Cu3MnRhO5 (P2/m)

The starting structure is that of PtCu4O5 (P2/m), with the Cu on one of its sites replaced by Mn, and Pt replaced by Rh.

VASP relaxed the atoms and the lattice in PBE+U, with PBE PAW potentials (O, Mn_pv, Cu, Rh_pv), a 520 eV cutoff, Gaussian smearing of 0.05 eV, U = 3.9 eV on Mn d and 6×4×2 k-points along the computed cell's own vectors. r2SCAN was run once at that geometry, with no U, from the same starting spins. The spins are collinear and spin–orbit coupling is left out, so no moment has an orbital part. An atom's moment is the part within a sphere round it, so the atoms' moments needn't add up to the cell's. In a test, such moments on V to Ni lay typically 0.2 to 0.4 μB from measured ordered moments.

Computing times, on virtual CPUs of a shared server
Method | k-points | Work | Runs | Total CPU time
PBE+U (VASP) | 6×4×2 | 1 cell of 20 atoms, relaxed | 6 | 6.4 h
r2SCAN (VASP) | 6×4×2 | 1 cell of 20 atoms, fixed geometry | 1 | 95 min
A total includes any relaxation, mostly from another method's geometry, and further runs for band edges, spin states, other properties or references, whose cells and meshes can differ.

In a metal, r2SCAN tends to overstate moments. The PBE+U formation energy is against the pure elements, each relaxed by the same method but with no U on Mn. It includes the fitted corrections of Wang et al. (2021) that the Materials Project uses: −0.687 eV for each O and −1.668 eV for each Mn. In a test on known compounds, such values lay typically 0.05 eV per atom from measured enthalpies, and over 0.18 in one case of ten. It doesn't show whether the crystal is stable against other compounds.

The crystal is monoclinic, P2/m (No. 10), with a = 4.228 Å, b = 5.301 Å, c = 10.652 Å, β = 100.2°. These and the sites are of the conventional cell, and the computed one has 20 atoms.

Element | Site | Position | Spin moment in PBE+U (μB) | Spin moment in r2SCAN (μB)
O | 4o | 0.2891, 0.2490, 0.0978 | −0.12 | 0.15
O | 4o | 0.1137, 0.2539, 0.7001 | −0.11 | 0.06
O | 2l | 1/2, 0.2524, 1/2 | −0.02 | 0.06
Mn | 2m | 0.5635, 0, 0.2105 | 4.20 | 3.83
Cu | 1e | 1/2, 1/2, 0 | −0.36 | 0.39
Cu | 2n | 0.0917, 1/2, 0.1970 | −0.36 | 0.40
Cu | 2n | 0.3065, 1/2, 0.6008 | −0.10 | 0.27
Cu | 1a | 0, 0, 0 | 0.15 | 0.53
Rh | 2m | 0.1827, 0, 0.4037 | −0.28 | −0.18

Property | Method and value
Net spin moment of the 20-atom cell | PBE+U gives 5.96 μB, r2SCAN gives 10.84 μB
Formation energy | PBE+U gives −1.105 eV/atom
Volume | PBE+U gives 11.75 Å³ per atom

In PBE+U the state given has antiparallel spins that don't cancel, and no gap or one of under 0.1 eV. Its spins started with sizes of 5 μB on Mn, 1 μB on Cu and 1 μB on Rh. The crystal was first relaxed from a start with parallel spins, and two other patterns of signs were then tried at that geometry. Both ended with much the same moments as the first. An order that wasn't tried may lie lower. The relaxation kept the symmetry of the atoms and their starting spins. Any distortions of under 0.02 Å were then averaged out. r2SCAN reached another spin state than PBE+U did.